Monoclinic PbGeSi4 from first principles

This crystal was built from SnGeSi4 (Cm; itself made from Si by substitution) by replacing Sn by Pb.

How was it computed?
We optimised the atoms and lattice with plane-wave r2SCAN, keeping the symmetry. We then ran the hybrid HSE06 on the result.

Computing times, on virtual CPUs of a shared AMD EPYC server
Method | k-points | One run
r2SCAN | 9×7×9 | 2.1 min on 1 CPU
r2SCAN+rVV10 | 9×7×9 | 72 s on 1 CPU
HISS | 5×4×5 | 49 s on 2 CPUs
HSE06 | 9×7×9 | 94 s on 8 CPUs
One run is the wall time to compute the 6-atom cell from scratch, at fixed geometry with those k-points, plus any analysis of its bands, orbitals and charges, which differs between methods.

Spin-orbit coupling is left out of the properties listed below, though the crystal holds Pb. For the thermal conductivity, force constants were fitted to randomly displaced supercells, with k-meshes of their own, for the phonons' Boltzmann equation with three-phonon, four-phonon and isotope scattering. The crystal is perfect, ordered and at its 0 K volume, and conduction and scattering by electrons are left out. With r2SCAN or PBEsol, half of about 90 measured crystals came within a fifth and nine in ten within a factor of 2, not counting the softest and most anharmonic, for which no value is given. Where a gap was too narrow for Born charges, long-range dipole forces are left out, which in tests changed a value by up to about 10%. A random alloy can conduct several times less than an ordered one, and tens of times less if its masses differ widely. A learned potential lacks long-range dipole forces, and is typically 10 to 25% from DFT.

Where are the atoms?
{"space_group": "Cm (No. 8)", "abc_angstrom": [13.354, 4.025, 5.737], "angles": [90, 115.31, 90], "sites": [["Si", "2a", 0.4991, 0, 0.2525], ["Si", "2a", 0.9856, 0, 0.4646], ["Si", "2a", 0.836, 0, 0.5797], ["Si", "2a", 0.6666, 0, 0.21], ["Ge", "2a", 0.3483, 0, 0.8273], ["Pb", "2a", 0.1644, 0, 0.916]]}

What does the calculation predict?
Band gap (eV): r2SCAN gives 0.18, HSE06 gives 0.48
Formation energy (eV/atom): r2SCAN gives 0.160
Volume per atom (Å³): r2SCAN gives 23.23
Mean lattice thermal conductivity at 300 K (W/(m K)): r2SCAN gives 24.8

What is known of its stability?
At 0 K, r2SCAN finds no imaginary vibration at the zone centre. In r2SCAN it is unstable against its elements.